Relaxed structures: V3Ge

In V3Ge, one Ge atom in 8 was replaced by Be, Nb or Re. All runs used one cell of 32 atoms, in which the atoms and the lattice relaxed.

Be substituting for Ge in V3Ge (Pm-3n), 1 in 8, relaxed in r2SCAN:
{"group": "Im-3", "cell": {"a": 9.442}, "sites": [["Be", "2a", 0, 0, 0], ["Ge", "6b", 0, 0, 0.5], ["Ge", "8c", 0.25, 0.25, 0.25], ["V", "24g", 0, 0.1222, 0.2453], ["V", "24g", 0, 0.3738, 0.25]]}

Be substituting for Ge in V3Ge (Pm-3n), 1 in 8, relaxed in PBEsol:
{"group": "Im-3", "cell": {"a": 9.378}, "sites": [["Be", "2a", 0, 0, 0], ["Ge", "6b", 0, 0, 0.5], ["Ge", "8c", 0.25, 0.25, 0.25], ["V", "24g", 0, 0.1219, 0.2449], ["V", "24g", 0, 0.3743, 0.2501]]}

Be substituting for Ge in V3Ge (Pm-3n), 1 in 8, relaxed in HSE06:
{"group": "Im-3", "cell": {"a": 9.401}, "sites": [["Be", "2a", 0, 0, 0], ["Ge", "6b", 0, 0, 0.5], ["Ge", "8c", 0.25, 0.25, 0.25], ["V", "24g", 0, 0.1225, 0.2444], ["V", "24g", 0, 0.3733, 0.2498]]}

Be substituting for Ge in V3Ge (Pm-3n), 1 in 8, relaxed in HISS:
{"group": "Im-3", "cell": {"a": 9.374}, "sites": [["Be", "2a", 0, 0, 0], ["Ge", "6b", 0, 0, 0.5], ["Ge", "8c", 0.25, 0.25, 0.25], ["V", "24g", 0, 0.1235, 0.2451], ["V", "24g", 0, 0.374, 0.2493]]}

Nb substituting for Ge in V3Ge (Pm-3n), 1 in 8, relaxed in r2SCAN:
{"group": "Im-3", "cell": {"a": 9.503}, "sites": [["Ge", "6b", 0, 0, 0.5], ["Ge", "8c", 0.25, 0.25, 0.25], ["Nb", "2a", 0, 0, 0], ["V", "24g", 0, 0.1252, 0.2546], ["V", "24g", 0, 0.3765, 0.2482]]}

Nb substituting for Ge in V3Ge (Pm-3n), 1 in 8, relaxed in PBEsol:
{"group": "Im-3", "cell": {"a": 9.439}, "sites": [["Ge", "6b", 0, 0, 0.5], ["Ge", "8c", 0.25, 0.25, 0.25], ["Nb", "2a", 0, 0, 0], ["V", "24g", 0, 0.1253, 0.2542], ["V", "24g", 0, 0.3766, 0.2484]]}

Nb substituting for Ge in V3Ge (Pm-3n), 1 in 8, relaxed in HSE06:
{"group": "Im-3", "cell": {"a": 9.46}, "sites": [["Ge", "6b", 0, 0, 0.5], ["Ge", "8c", 0.25, 0.25, 0.25], ["Nb", "2a", 0, 0, 0], ["V", "24g", 0, 0.1244, 0.2555], ["V", "24g", 0, 0.3757, 0.2478]]}

Nb substituting for Ge in V3Ge (Pm-3n), 1 in 8, relaxed in HISS:
{"group": "Im-3", "cell": {"a": 9.425}, "sites": [["Ge", "6b", 0, 0, 0.5], ["Ge", "8c", 0.25, 0.25, 0.25], ["Nb", "2a", 0, 0, 0], ["V", "24g", 0, 0.1244, 0.2564], ["V", "24g", 0, 0.3751, 0.248]]}

Re substituting for Ge in V3Ge (Pm-3n), 1 in 8, relaxed in r2SCAN:
{"group": "Im-3", "cell": {"a": 9.477}, "sites": [["Ge", "6b", 0, 0, 0.5], ["Ge", "8c", 0.25, 0.25, 0.25], ["Re", "2a", 0, 0, 0], ["V", "24g", 0, 0.1237, 0.2512], ["V", "24g", 0, 0.3757, 0.2475]]}

Re substituting for Ge in V3Ge (Pm-3n), 1 in 8, relaxed in PBEsol:
{"group": "Im-3", "cell": {"a": 9.415}, "sites": [["Ge", "6b", 0, 0, 0.5], ["Ge", "8c", 0.25, 0.25, 0.25], ["Re", "2a", 0, 0, 0], ["V", "24g", 0, 0.124, 0.2509], ["V", "24g", 0, 0.3761, 0.2478]]}

Re substituting for Ge in V3Ge (Pm-3n), 1 in 8, relaxed in HSE06:
{"group": "Im-3", "cell": {"a": 9.436}, "sites": [["Ge", "6b", 0, 0, 0.5], ["Ge", "8c", 0.25, 0.25, 0.25], ["Re", "2a", 0, 0, 0], ["V", "24g", 0, 0.123, 0.2519], ["V", "24g", 0, 0.3751, 0.247]]}

Re substituting for Ge in V3Ge (Pm-3n), 1 in 8, relaxed in HISS:
{"group": "Im-3", "cell": {"a": 9.401}, "sites": [["Ge", "6b", 0, 0, 0.5], ["Ge", "8c", 0.25, 0.25, 0.25], ["Re", "2a", 0, 0, 0], ["V", "24g", 0, 0.1227, 0.2525], ["V", "24g", 0, 0.3749, 0.2469]]}
